Relaxed structures: Cd2SbPTe6

In Cd2SbPTe6, every Sb atom was replaced by As or Bi. Each began in the structure of Cd2SbPTe6, and the atoms and the lattice relaxed within its symmetry.

Cd2AsPTe6 (Cm), held on the lattice of Cd2SbPTe6, relaxed in PBE+D3(BJ) (VASP):
{"group": "Cm", "cell": {"a": 7.198, "b": 12.864, "c": 6.485, "beta": 101.29}, "sites": [["As", "2a", 0.0209, 0, 0.2053], ["Cd", "4b", 0.0099, 0.314, 0.9863], ["P", "2a", 0.4723, 0.5, 0.8329], ["Te", "2a", 0.1626, 0.5, 0.2407], ["Te", "2a", 0.2944, 0, 0.7591], ["Te", "4b", 0.22, 0.1758, 0.3108], ["Te", "4b", 0.2949, 0.3352, 0.6839]]}
